Relaxed structures: Sc2CrH6

Films of Sc2CrH6 with (111) faces were cut to different thicknesses. Each has the bulk's composition, and bare surfaces. Indices refer to the conventional cell of the ordered crystal (Fm-3m). The in-plane lattice was held at the bulk's, and all atoms relaxed.

The (111) surface of Sc2CrH6 (Fm-3m), 3.7 Å film, relaxed in HSE06:
9
Lattice="4.6024 0 0 -2.3012 3.9858 0 0 0 14.9392" pbc="T T F"
H 2.301 0.059 6.473
H 1.202 1.963 6.473
H 3.401 1.963 6.473
Sc 0 0 6.712
Cr 0 2.657 7.47
Sc 2.301 1.329 8.227
H 0 1.27 8.467
H -1.202 3.351 8.467
H 1.202 3.351 8.467

The (111) surface of Sc2CrH6 (Fm-3m), 3.7 Å film, relaxed in PBEsol:
9
Lattice="4.5843 0 0 -2.2921 3.9701 0 0 0 14.9392" pbc="T T F"
H 2.292 0.057 6.477
H 1.196 1.956 6.477
H 3.389 1.956 6.477
Sc 0 0 6.702
Cr 0 2.647 7.47
Sc 2.292 1.323 8.237
H 0 1.266 8.463
H -1.196 3.337 8.463
H 1.196 3.337 8.463

The (111) surface of Sc2CrH6 (Fm-3m), 3.7 Å film, relaxed in r2SCAN:
9
Lattice="4.624 0 0 -2.312 4.0045 0 0 0 14.9392" pbc="T T F"
H 2.312 0.05 6.476
H 1.199 1.977 6.476
H 3.425 1.977 6.476
Sc 0 0 6.707
Cr 0 2.67 7.47
Sc 2.312 1.335 8.232
H 0 1.285 8.463
H -1.199 3.362 8.463
H 1.199 3.362 8.463

The (111) surface of Sc2CrH6 (Fm-3m), 7.5 Å film, relaxed in HSE06:
18
Lattice="4.6024 0 0 -2.3012 3.9858 0 0 0 18.6823" pbc="T T F"
H 2.301 0.059 6.474
H 1.201 1.964 6.474
H 3.401 1.964 6.474
Sc 0 0 6.654
Cr 0 2.657 7.463
H 0 1.275 8.423
Sc 2.301 1.329 8.355
H -1.197 3.348 8.423
H 1.197 3.348 8.423
H 1.104 0.638 10.259
H 3.498 0.638 10.259
Sc 0 2.657 10.327
H 2.301 2.711 10.259
Cr 2.301 1.329 11.22
Sc 0 0 12.029
H -1.1 2.022 12.208
H 1.1 2.022 12.208
H 0 3.927 12.208

The (111) surface of Sc2CrH6 (Fm-3m), 7.5 Å film, relaxed in PBEsol:
18
Lattice="4.5843 0 0 -2.2921 3.9701 0 0 0 18.6823" pbc="T T F"
H 2.292 0.062 6.499
H 1.2 1.954 6.499
H 3.384 1.954 6.499
Sc 0 0 6.648
Cr 0 2.647 7.475
H 0 1.271 8.442
Sc 2.292 1.323 8.368
H -1.192 3.335 8.442
H 1.192 3.335 8.442
H 1.1 0.635 10.24
H 3.484 0.635 10.24
H 2.292 2.7 10.24
Sc 0 2.647 10.314
Cr 2.292 1.323 11.207
Sc 0 0 12.035
H -1.092 2.016 12.183
H 1.092 2.016 12.183
H 0 3.908 12.183

The (111) surface of Sc2CrH6 (Fm-3m), 7.5 Å film, relaxed in r2SCAN:
18
Lattice="4.624 0 0 -2.312 4.0045 0 0 0 18.6823" pbc="T T F"
H 2.312 0.051 6.475
H 1.201 1.977 6.475
H 3.423 1.977 6.475
Sc 0 0 6.638
Cr 0 2.67 7.455
H 0 1.295 8.419
Sc 2.312 1.335 8.358
H -1.191 3.357 8.419
H 1.191 3.357 8.419
H 1.121 0.647 10.264
H 3.503 0.647 10.264
Sc 0 2.67 10.325
H 2.312 2.71 10.264
Cr 2.312 1.335 11.227
Sc 0 0 12.044
H -1.111 2.028 12.207
H 1.111 2.028 12.207
H 0 3.953 12.207

The (111) surface of Sc2CrH6 (Fm-3m), 11.2 Å film, relaxed in HSE06:
27
Lattice="4.6024 0 0 -2.3012 3.9858 0 0 0 22.4253" pbc="T T F"
H 2.301 0.06 6.469
H 1.203 1.963 6.469
H 3.4 1.963 6.469
Sc 0 0 6.645
Cr 0 2.657 7.454
H 0 1.277 8.416
Sc 2.301 1.329 8.361
H -1.195 3.347 8.416
H 1.195 3.347 8.416
H 1.113 0.642 10.243
H 3.49 0.642 10.243
H 2.301 2.701 10.243
Sc 0 2.657 10.287
Cr 2.301 1.329 11.213
Sc 0 0 12.138
H -1.113 2.015 12.183
H 1.113 2.015 12.183
H 0 3.942 12.183
H 0 1.38 14.009
H -1.106 3.296 14.009
H 1.106 3.296 14.009
Sc 2.301 1.329 14.064
Cr 0 0 14.971
Sc 0 2.657 15.78
H 1.203 0.695 15.956
H 3.4 0.695 15.956
H 2.301 2.597 15.956

The (111) surface of Sc2CrH6 (Fm-3m), 11.2 Å film, relaxed in PBEsol:
27
Lattice="4.5843 0 0 -2.2921 3.9701 0 0 0 22.4253" pbc="T T F"
H 2.292 0.064 6.5
H 1.201 1.953 6.5
H 3.383 1.953 6.5
Sc 0 0 6.644
Cr 0 2.647 7.474
H 0 1.271 8.441
Sc 2.292 1.323 8.377
H -1.191 3.334 8.441
H 1.191 3.334 8.441
H 1.105 0.638 10.242
H 3.479 0.638 10.242
H 2.292 2.694 10.242
Sc 0 2.647 10.287
Cr 2.292 1.323 11.213
Sc 0 0 12.138
H -1.105 2.009 12.183
H 1.105 2.009 12.183
H 0 3.923 12.183
Sc 2.292 1.323 14.048
H 0 1.375 13.984
H -1.101 3.282 13.984
H 1.101 3.282 13.984
Cr 0 0 14.952
Sc 0 2.647 15.781
H 1.201 0.694 15.926
H 3.383 0.694 15.926
H 2.292 2.583 15.926

The (111) surface of Sc2CrH6 (Fm-3m), 11.2 Å film, relaxed in r2SCAN:
27
Lattice="4.624 0 0 -2.312 4.0045 0 0 0 22.4253" pbc="T T F"
H 2.312 0.053 6.46
H 1.202 1.976 6.46
H 3.422 1.976 6.46
Sc 0 0 6.62
Cr 0 2.67 7.438
H 0 1.296 8.403
Sc 2.312 1.335 8.352
H -1.189 3.356 8.403
H 1.189 3.356 8.403
H 1.127 0.651 10.245
H 3.497 0.651 10.245
H 2.312 2.703 10.245
Sc 0 2.67 10.28
Cr 2.312 1.335 11.213
Sc 0 0 12.145
H -1.127 2.019 12.18
H 1.127 2.019 12.18
H 0 3.971 12.18
H 0 1.373 14.022
H -1.123 3.318 14.022
H 1.123 3.318 14.022
Sc 2.312 1.335 14.073
Cr 0 0 14.987
Sc 0 2.67 15.805
H 1.202 0.694 15.965
H 3.422 0.694 15.965
H 2.312 2.616 15.965

The (111) surface of Sc2CrH6 (Fm-3m), 15.0 Å film, relaxed in HSE06:
36
Lattice="4.6024 0 0 -2.3012 3.9858 0 0 0 26.1684" pbc="T T F"
H 2.301 0.061 6.463
H 1.203 1.962 6.463
H 3.399 1.962 6.463
Sc 0 0 6.637
Cr 0 2.657 7.447
H 0 1.278 8.41
Sc 2.301 1.329 8.355
H -1.195 3.347 8.41
H 1.195 3.347 8.41
H 1.111 0.642 10.235
H 3.491 0.642 10.235
H 2.301 2.702 10.235
Sc 0 2.657 10.28
Cr 2.301 1.329 11.203
Sc 0 0 12.143
H -1.114 2.014 12.175
H 1.114 2.014 12.175
H 0 3.943 12.175
Sc 2.301 1.329 14.026
H 0 1.371 13.994
H -1.114 3.3 13.994
H 1.114 3.3 13.994
Cr 0 0 14.965
H 1.19 0.687 15.933
H 3.413 0.687 15.933
H 2.301 2.612 15.933
Sc 0 2.657 15.889
Sc 0 0 17.813
H 2.301 0.051 17.758
H 1.195 1.968 17.758
H 3.408 1.968 17.758
Cr 0 2.657 18.722
Sc 2.301 1.329 19.531
H 0 1.268 19.706
H -1.203 3.352 19.706
H 1.203 3.352 19.706

The (111) surface of Sc2CrH6 (Fm-3m), 15.0 Å film, relaxed in PBEsol:
36
Lattice="4.5843 0 0 -2.2921 3.9701 0 0 0 26.1684" pbc="T T F"
H 2.292 0.064 6.501
H 1.202 1.953 6.501
H 3.383 1.953 6.501
Sc 0 0 6.645
Cr 0 2.647 7.474
H 0 1.272 8.442
Sc 2.292 1.323 8.378
H -1.191 3.334 8.442
H 1.191 3.334 8.442
H 1.104 0.637 10.243
H 3.481 0.637 10.243
H 2.292 2.696 10.243
Sc 0 2.647 10.287
Cr 2.292 1.323 11.211
Sc 0 0 12.147
H -1.106 2.008 12.183
H 1.106 2.008 12.183
H 0 3.924 12.183
Sc 2.292 1.323 14.021
H 0 1.37 13.986
H -1.106 3.285 13.986
H 1.106 3.285 13.986
Cr 0 0 14.957
H 1.188 0.686 15.925
H 3.396 0.686 15.925
Sc 0 2.647 15.882
H 2.292 2.598 15.925
H 2.292 0.052 17.726
H 1.191 1.959 17.726
H 3.393 1.959 17.726
Sc 0 0 17.79
Cr 0 2.647 18.694
Sc 2.292 1.323 19.524
H 0 1.259 19.667
H -1.202 3.341 19.667
H 1.202 3.341 19.667

The (111) surface of Sc2CrH6 (Fm-3m), 15.0 Å film, relaxed in r2SCAN:
36
Lattice="4.624 0 0 -2.312 4.0045 0 0 0 26.1684" pbc="T T F"
H 2.312 0.053 6.444
H 1.202 1.976 6.444
H 3.422 1.976 6.444
Sc 0 0 6.603
Cr 0 2.67 7.422
Sc 2.312 1.335 8.336
H 0 1.296 8.387
H -1.189 3.356 8.387
H 1.189 3.356 8.387
H 1.126 0.65 10.229
H 3.498 0.65 10.229
H 2.312 2.705 10.229
Sc 0 2.67 10.263
Cr 2.312 1.335 11.195
Sc 0 0 12.139
H -1.128 2.018 12.164
H 1.128 2.018 12.164
H 0 3.972 12.164
Sc 2.312 1.335 14.03
H 0 1.367 14.004
H -1.128 3.321 14.004
H 1.128 3.321 14.004
Cr 0 0 14.974
H 1.186 0.685 15.94
H 3.438 0.685 15.94
H 2.312 2.635 15.94
Sc 0 2.67 15.905
Sc 0 0 17.832
H 2.312 0.039 17.782
H 1.189 1.983 17.782
H 3.435 1.983 17.782
Cr 0 2.67 18.747
Sc 2.312 1.335 19.565
H 0 1.281 19.724
H -1.202 3.364 19.724
H 1.202 3.364 19.724
